NiAuP3 (C2/m)

The starting structure is that of Au2P3 (C2/m), with the Au on one of its sites replaced by Ni.

VASP relaxed the atoms and the lattice in PBE, with PBE PAW potentials (P, Ni_pv, Au), a 520 eV cutoff, Gaussian smearing of 0.1 eV and 6×6×7 k-points along the computed cell's own vectors. The spins are collinear and spin–orbit coupling is left out, so no moment has an orbital part. An atom's moment is the part within a sphere round it, so the atoms' moments needn't add up to the cell's.

Computing times, on virtual CPUs of a shared Intel Xeon server
Method | k-points | Work | Runs | Total CPU time
PBE (VASP) | 6×6×7 | 1 cell of 10 atoms, relaxed | 6 | 4 h
A total includes any relaxation, mostly from another method's geometry, and further runs for band edges, spin states, other properties or references, whose cells and meshes can differ.

The PBE formation energy is against the pure elements, each relaxed by the same method, and has no fitted corrections. In a test on known compounds, such values lay typically 0.05 eV per atom from measured enthalpies, and over 0.18 in one case of ten. It doesn't show whether the crystal is stable against other compounds.

Property | Method and value
Net spin moment of the 10-atom cell | PBE gives 0.00 μB
Formation energy | PBE gives −0.172 eV/atom
Volume | PBE gives 16.42 Å³ per atom

In PBE the state given has no atom with a moment of 0.1 μB or more, and no gap or one of under 0.1 eV. Its spins started with sizes of 1.5 μB on Ni. The crystal was first relaxed from a start with parallel spins, and two other patterns of signs were then tried at that geometry. Both ended with much the same moments as the first. An order that wasn't tried may lie lower. The relaxation kept the symmetry of the atoms and their starting spins. Any distortions of under 0.02 Å were then averaged out.

The crystal is monoclinic, C2/m (No. 12), with a = 5.732 Å, b = 14.779 Å, c = 4.288 Å, β = 115.3°. These and the sites are of the conventional cell, and the computed one has 10 atoms.

Element | Site | Position | Spin moment in PBE (μB)
P | 4i | 0.2867, 0, 0.4524 | 0.00
P | 8j | 0.2035, 0.3857, 0.1931 | 0.00
Ni | 4g | 0, 0.0874, 0 | 0.00
Au | 4f | 1/4, 1/4, 1/2 | 0.00